Relaxed structures: GaP

Hydrostatic pressure was applied to GaP. The atoms and the lattice relaxed at each pressure.

GaP (F-43m), relaxed in RPBE (GPAW):
{"group": "F-43m", "cell": {"a": 5.588}, "sites": [["Ga", "4a", 0, 0, 0], ["P", "4c", 0.25, 0.25, 0.25]]}

GaP (F-43m), at 0.5 GPa, relaxed in RPBE (GPAW):
{"group": "F-43m", "cell": {"a": 5.576}, "sites": [["Ga", "4a", 0, 0, 0], ["P", "4c", 0.25, 0.25, 0.25]]}

GaP (F-43m), at 0.5 GPa, relaxed in MS2 (GPAW):
{"group": "F-43m", "cell": {"a": 5.483}, "sites": [["Ga", "4a", 0, 0, 0], ["P", "4c", 0.25, 0.25, 0.25]]}

GaP (F-43m), at 1 GPa, relaxed in RPBE (GPAW):
{"group": "F-43m", "cell": {"a": 5.565}, "sites": [["Ga", "4a", 0, 0, 0], ["P", "4c", 0.25, 0.25, 0.25]]}

GaP (F-43m), at 1 GPa, relaxed in MS2 (GPAW):
{"group": "F-43m", "cell": {"a": 5.473}, "sites": [["Ga", "4a", 0, 0, 0], ["P", "4c", 0.25, 0.25, 0.25]]}

GaP (F-43m), at 1.5 GPa, relaxed in RPBE (GPAW):
{"group": "F-43m", "cell": {"a": 5.552}, "sites": [["Ga", "4a", 0, 0, 0], ["P", "4c", 0.25, 0.25, 0.25]]}

GaP (F-43m), at 1.5 GPa, relaxed in MS2 (GPAW):
{"group": "F-43m", "cell": {"a": 5.463}, "sites": [["Ga", "4a", 0, 0, 0], ["P", "4c", 0.25, 0.25, 0.25]]}
